Mg6N2PSb (P4/mmm)

Mg6N2PSb was derived from Ca6N2PAs (P4/mmm; itself made from Ca3NP by substitution) by replacing As by Sb, then replacing Ca by Mg.

How was it computed?
The geometry is from PBEsol (VASP, 520 eV cutoff) under symmetry constraints. Single-point runs followed with mBJ (VASP). Values from the machine-learned potential PET-OMat-S follow a separate relaxation.

Computing times, on virtual CPUs of a shared server
Method | k-points | One run
PBEsol (VASP) | 6×6×3 | 59 s on 1 CPU
mBJ (VASP) | 6×6×3 | 3.8 min on 1 CPU
PET-OMat-S | n/a | under 1 s on 1 CPU
One run is the wall time to compute the 10-atom cell from scratch, at fixed geometry with those k-points, plus any analysis of its bands, orbitals and charges, which differs between methods.

The formation energy's elemental references include orthorhombic P.

Where are the atoms?
The crystal is tetragonal (P4/mmm). Its primitive cell in extended XYZ format, in Å:
10
Lattice="4.2457 0 0 0 4.2457 0 0 0 8.4982" pbc="T T T"
N 2.123 2.123 2.07
N 2.123 2.123 6.428
P 0 0 0
Mg 0 2.123 2.03
Mg 2.123 0 2.03
Mg 2.123 2.123 0
Mg 0 2.123 6.468
Mg 2.123 0 6.468
Mg 2.123 2.123 4.249
Sb 0 0 4.249

What is known of its stability?
At 0 K, PBEsol finds no imaginary vibration at the zone centre, though PET-OMat-S finds a vibration that is very soft or unstable.

What does the calculation predict?
Property | PBEsol | mBJ | PET-OMat-S
Band gap (eV) | 1.16 | 1.88 | n/a
Formation energy (eV/atom) | −0.740 | n/a | −0.679
Volume per atom (Å³) | 15.32 | n/a | 15.73
Bulk modulus (GPa) | 90 | n/a | 83
Harmonic-mean hole mass (m_e) | 0.23 | 0.32 | n/a
Shear modulus (GPa) | 71 | n/a | 58
Highest TO phonon at Γ (cm⁻¹) | 563 | n/a | 541

In PBEsol the gap is indirect; the valence edge is mainly Sb p and N p; the conduction edge is mainly Mg s and N s.